Ir2PdSn4 (R-3m)

The starting structure is a calculated one from the Alexandria database (agm002307766).

Our DFT code relaxed the cell in r2SCAN, with our DFT code's soft PAW datasets, plane waves to 500 eV, Gaussian smearing of 0.1 eV. A copy was also relaxed with PBEsol (our DFT code) and the machine-learned potential SevenNet-l3i5.

Computing times, on virtual CPUs of a shared Intel Xeon server
Method | k-points | One run
r2SCAN (our DFT code) | 10×10×10 | 1.7 min on 2 CPUs
r2SCAN (VASP) | 10×10×10 | not given
PBEsol (our DFT code) | 10×10×10 | 1.8 min on 1 CPU
r2SCAN+D3(BJ)-ATM (our DFT code) | 10×10×10 | 2 min on 1 CPU
MS-PBEl (VASP) | 10×10×10 | not given
HSE06 (our DFT code) | 10×10×10 | 2.7 min on 16 CPUs
SevenNet-l3i5 | n/a | under 1 s on 1 CPU
One run is the wall time to compute the 7-atom cell from scratch, at fixed geometry with those k-points, plus any analysis of its bands, orbitals and charges, which differs between methods.

The density of states is a broadened average over interpolated bands, and can be 20% or more from the value at the Fermi level itself.

The crystal is trigonal, R-3m (No. 166, hexagonal axes), with a = 4.205 Å, c = 28.249 Å. Its sites are Pd 3a (0, 0, 0); Sn 6c (0, 0, 0.1985), 6c (0, 0, 0.3828); Ir 6c (0, 0, 0.0980).

At 0 K, PBEsol finds no imaginary vibration at the zone centre.

Formation energy (eV/atom): r2SCAN gives −0.319, PBEsol gives −0.328, SevenNet-l3i5 gives −0.306
Volume per atom (Å³): r2SCAN gives 20.60, PBEsol gives 20.31, SevenNet-l3i5 gives 21.23
Bulk modulus (GPa): PBEsol gives 136, SevenNet-l3i5 gives 100
Density of states at E_F (states/eV per atom): r2SCAN gives 0.40, PBEsol gives 0.42
Shear modulus (GPa): PBEsol gives 46, SevenNet-l3i5 gives 21
Debye temperature from elasticity (K): PBEsol gives 248, SevenNet-l3i5 gives 170
Highest phonon at Γ (cm⁻¹): PBEsol gives 193, SevenNet-l3i5 gives 157

It has no band gap in r2SCAN, and the states at the Fermi level are mainly Sn p and Ir d. It has none in HSE06 either.